Relaxed structures: HfZr2MoC2N2

Biaxial strain was applied to HfZr2MoC2N2 in the (001) plane. Positive strain is tensile. Indices refer to the conventional cell of the ordered crystal (Cm). The atoms and the rest of the lattice relaxed, so that the only stress is the imposed one.

HfZr2MoC2N2 (Cm), relaxed in r2SCAN (VASP):
{"group": "Cm", "cell": {"a": 12.466, "b": 3.191, "c": 5.542, "beta": 116.19}, "sites": [["C", "2a", 0.1241, 0.5, 0.2991], ["C", "2a", 0.13, 0, 0.7875], ["Hf", "2a", 0.0047, 0.5, 0.503], ["Mo", "2a", 0.2417, 0.5, 0.7408], ["N", "2a", 0.3769, 0, 0.7054], ["N", "2a", 0.3798, 0.5, 0.2182], ["Zr", "2a", 0.2508, 0, 0.2537], ["Zr", "2a", 0.492, 0.5, 0.9923]]}

HfZr2MoC2N2 (Cm), relaxed in PBEsol (VASP):
{"group": "Cm", "cell": {"a": 12.444, "b": 3.15, "c": 5.487, "beta": 116.04}, "sites": [["C", "2a", 0.1249, 0.5, 0.3029], ["C", "2a", 0.1311, 0, 0.7871], ["Hf", "2a", 0.0034, 0.5, 0.5029], ["Mo", "2a", 0.2432, 0.5, 0.7408], ["N", "2a", 0.3745, 0, 0.7052], ["N", "2a", 0.3783, 0.5, 0.2141], ["Zr", "2a", 0.2513, 0, 0.2531], ["Zr", "2a", 0.4933, 0.5, 0.9941]]}

HfZr2MoC2N2 (Cm), +0.75% biaxial strain in the (001) plane, relaxed in r2SCAN (VASP):
{"group": "Cm", "cell": {"a": 12.465, "b": 3.215, "c": 5.535, "beta": 115.82}, "sites": [["C", "2a", 0.1242, 0.5, 0.9491], ["C", "2a", 0.1301, 0, 0.4738], ["Hf", "2a", 0.0046, 0.5, 0.5068], ["Mo", "2a", 0.241, 0.5, 0.7401], ["N", "2a", 0.3779, 0, 0.0491], ["N", "2a", 0.3797, 0.5, 0.5417], ["Zr", "2a", 0.2509, 0, 0.2475], ["Zr", "2a", 0.4917, 0.5, 0.9919]]}

HfZr2MoC2N2 (Cm), +0.75% biaxial strain in the (001) plane, relaxed in PBEsol (VASP):
{"group": "Cm", "cell": {"a": 12.416, "b": 3.173, "c": 5.476, "beta": 115.46}, "sites": [["C", "2a", 0.125, 0.5, 0.9476], ["C", "2a", 0.1313, 0, 0.4776], ["Hf", "2a", 0.0035, 0.5, 0.5045], ["Mo", "2a", 0.2426, 0.5, 0.7428], ["N", "2a", 0.3755, 0, 0.0438], ["N", "2a", 0.3779, 0.5, 0.5423], ["Zr", "2a", 0.2514, 0, 0.2487], ["Zr", "2a", 0.4929, 0.5, 0.9926]]}

HfZr2MoC2N2 (Cm), +1.5% biaxial strain in the (001) plane, relaxed in r2SCAN (VASP):
{"group": "Cm", "cell": {"a": 12.428, "b": 3.238, "c": 5.528, "beta": 115.1}, "sites": [["C", "2a", 0.1244, 0.5, 0.9489], ["C", "2a", 0.1303, 0, 0.4755], ["Hf", "2a", 0.0044, 0.5, 0.5069], ["Mo", "2a", 0.24, 0.5, 0.7373], ["N", "2a", 0.3793, 0, 0.0506], ["N", "2a", 0.3794, 0.5, 0.5419], ["Zr", "2a", 0.2509, 0, 0.2469], ["Zr", "2a", 0.4913, 0.5, 0.9919]]}

HfZr2MoC2N2 (Cm), +1.5% biaxial strain in the (001) plane, relaxed in PBEsol (VASP):
{"group": "Cm", "cell": {"a": 12.374, "b": 3.197, "c": 5.465, "beta": 114.7}, "sites": [["C", "2a", 0.125, 0.5, 0.9481], ["C", "2a", 0.1316, 0, 0.4803], ["Hf", "2a", 0.0035, 0.5, 0.5047], ["Mo", "2a", 0.2419, 0.5, 0.7404], ["N", "2a", 0.3766, 0, 0.0442], ["N", "2a", 0.3775, 0.5, 0.5419], ["Zr", "2a", 0.2514, 0, 0.2481], ["Zr", "2a", 0.4925, 0.5, 0.9924]]}

HfZr2MoC2N2 (Cm), +2.25% biaxial strain in the (001) plane, relaxed in r2SCAN (VASP):
{"group": "Cm", "cell": {"a": 12.392, "b": 3.262, "c": 5.521, "beta": 114.39}, "sites": [["C", "2a", 0.1247, 0.5, 0.9486], ["C", "2a", 0.1306, 0, 0.4776], ["Hf", "2a", 0.004, 0.5, 0.5067], ["Mo", "2a", 0.2386, 0.5, 0.7338], ["N", "2a", 0.379, 0.5, 0.5421], ["N", "2a", 0.3811, 0, 0.0532], ["Zr", "2a", 0.251, 0, 0.2462], ["Zr", "2a", 0.4908, 0.5, 0.9918]]}

HfZr2MoC2N2 (Cm), +2.25% biaxial strain in the (001) plane, relaxed in PBEsol (VASP):
{"group": "Cm", "cell": {"a": 12.337, "b": 3.22, "c": 5.456, "beta": 113.97}, "sites": [["C", "2a", 0.1251, 0.5, 0.9485], ["C", "2a", 0.132, 0, 0.4831], ["Hf", "2a", 0.0034, 0.5, 0.5045], ["Mo", "2a", 0.2411, 0.5, 0.7381], ["N", "2a", 0.3771, 0.5, 0.5414], ["N", "2a", 0.3778, 0, 0.0451], ["Zr", "2a", 0.2515, 0, 0.2474], ["Zr", "2a", 0.492, 0.5, 0.9919]]}

HfZr2MoC2N2 (Cm), +2.25% biaxial strain in the (001) plane, other dimensions held, relaxed in r2SCAN (VASP):
{"group": "Cm", "cell": {"a": 12.607, "b": 3.262, "c": 5.566, "beta": 115.4}, "sites": [["C", "2a", 0.1245, 0.5, 0.9486], ["C", "2a", 0.1305, 0, 0.4761], ["Hf", "2a", 0.0043, 0.5, 0.5066], ["Mo", "2a", 0.2382, 0.5, 0.7357], ["N", "2a", 0.3801, 0.5, 0.5418], ["N", "2a", 0.3809, 0, 0.0538], ["Zr", "2a", 0.2509, 0, 0.2465], ["Zr", "2a", 0.4905, 0.5, 0.9909]]}

HfZr2MoC2N2 (Cm), +2.25% biaxial strain in the (001) plane, other dimensions held, relaxed in PBEsol (VASP):
{"group": "Cm", "cell": {"a": 12.571, "b": 3.22, "c": 5.511, "beta": 115.12}, "sites": [["C", "2a", 0.1249, 0.5, 0.9476], ["C", "2a", 0.1318, 0, 0.4806], ["Hf", "2a", 0.0035, 0.5, 0.5045], ["Mo", "2a", 0.2403, 0.5, 0.7397], ["N", "2a", 0.3778, 0, 0.0473], ["N", "2a", 0.3782, 0.5, 0.5415], ["Zr", "2a", 0.2516, 0, 0.2478], ["Zr", "2a", 0.4918, 0.5, 0.991]]}
